Relaxed structures: Ti6PdIn

In Ti6PdIn, every In atom was replaced by Sn or Pb. Each began in the structure of Ti6PdIn, and the atoms and the lattice relaxed within its symmetry.

Ti6PdIn (Pm-3), relaxed in LDA (Quantum ESPRESSO):
{"group": "Pm-3", "cell": {"a": 5.024}, "sites": [["In", "1b", 0.5, 0.5, 0.5], ["Pd", "1a", 0, 0, 0], ["Ti", "6f", 0, 0.5, 0.2419]]}

Ti6PdIn (Pm-3), relaxed in mBEEF (VASP):
{"group": "Pm-3", "cell": {"a": 5.115}, "sites": [["In", "1b", 0.5, 0.5, 0.5], ["Pd", "1a", 0, 0, 0], ["Ti", "6f", 0, 0.5, 0.2431]]}

Ti6PdSn (Pm-3), relaxed in mBEEF (VASP):
{"group": "Pm-3", "cell": {"a": 5.11}, "sites": [["Pd", "1a", 0, 0, 0], ["Sn", "1b", 0.5, 0.5, 0.5], ["Ti", "6f", 0, 0.5, 0.2426]]}

Ti6PdPb (Pm-3), relaxed in PBEsol (VASP):
{"group": "Pm-3", "cell": {"a": 5.103}, "sites": [["Pb", "1b", 0.5, 0.5, 0.5], ["Pd", "1a", 0, 0, 0], ["Ti", "6f", 0, 0.5, 0.2398]]}

Ti6PdPb (Pm-3), relaxed in LDA (Quantum ESPRESSO):
{"group": "Pm-3", "cell": {"a": 5.049}, "sites": [["Pb", "1b", 0.5, 0.5, 0.5], ["Pd", "1a", 0, 0, 0], ["Ti", "6f", 0, 0.5, 0.239]]}

Ti6PdPb (Pm-3), relaxed in mBEEF (VASP):
{"group": "Pm-3", "cell": {"a": 5.137}, "sites": [["Pb", "1b", 0.5, 0.5, 0.5], ["Pd", "1a", 0, 0, 0], ["Ti", "6f", 0, 0.5, 0.2404]]}
